Monoclinic Ru3Co5Ni2 from first principles

This crystal was modelled from Fe3Co5Ni2 (Cm; itself made from Co by substitution) by replacing Fe by Ru.

How was it computed?
VASP relaxed the cell in PBEsol, with PBE PAW potentials (Co, Ni, Ru_pv), a 450 eV cutoff, Gaussian smearing of 0.1 eV. That geometry also served for r2SCAN (VASP). A copy was also relaxed with the machine-learned potential MACE-MPA-0.

Computing times, on virtual CPUs of a shared Intel Xeon server
Method | k-points | One run
PBEsol (VASP) | 13×6×13 | not given
r2SCAN (VASP) | 13×6×13 | not given
MACE-MPA-0 | n/a | under 1 s on 1 CPU
PBEsol+DMFT (w2dynamics) | 14×6×14 | 46 min on 16 CPUs
One run is the wall time to compute the 10-atom cell from scratch, at fixed geometry with those k-points, plus any analysis of its bands, orbitals and charges, which differs between methods. DMFT's k-points and times are for primitive cells, which can have fewer atoms, and one run covers its bands and all the iterations of its loop.

The density of states is a broadened average over interpolated bands, and can be 20% or more from the value at the Fermi level itself. The spins were started parallel, and another order may lie lower.

What does the calculation predict?
Property | PBEsol | MACE-MPA-0 | r2SCAN
Formation energy (eV/atom) | 0.115 | 0.116 | n/a
Spin moment per atom (μB) | 0.74 | n/a | 1.03
Volume per atom (Å³) | 11.31 | 11.88 | n/a
Bulk modulus (GPa) | n/a | 224 | n/a
Density of states within 0.4 eV of E_F (states/eV per atom) | 1.29 | n/a | 1.02

It has no band gap in PBEsol, and the states at the Fermi level are mainly Co d and Ru d. Dynamical mean-field theory (PBEsol+DMFT in w2dynamics; U = 7.3 eV and J = 0.88 eV on Co d; U = 8.5 eV and J = 0.93 eV on Ni d; U = 4.7 eV and J = 0.62 eV on Ru d) describes the paramagnet at 600 K. Such results depend on U and J. The paramagnet is a Fermi liquid. It has a mass enhancement of 1.8 and no large unscreened d moment.

What is known of its stability?
At 0 K, MACE-MPA-0 finds no imaginary vibration at the zone centre. In PBEsol it is unstable against its elements.

Where are the atoms?
The crystal is monoclinic (Cm). Its primitive cell in POSCAR format:
Ru3Co5Ni2
1.0
0 2.561 0
-1.5909 0 5.7448
7.7144 -1.2805 -0.0917
Ru Co Ni
3 5 2
Direct
0.7186 0.8103 0.4372
0.1164 0.019 0.2327
0.5129 0.22 0.0258
0.8826 0.9749 0.7652
0.3193 0.6132 0.6386
0.685 0.3864 0.37
0.0828 0.5844 0.1657
0.4815 0.7803 0.9629
0.286 0.1864 0.572
0.9149 0.425 0.8299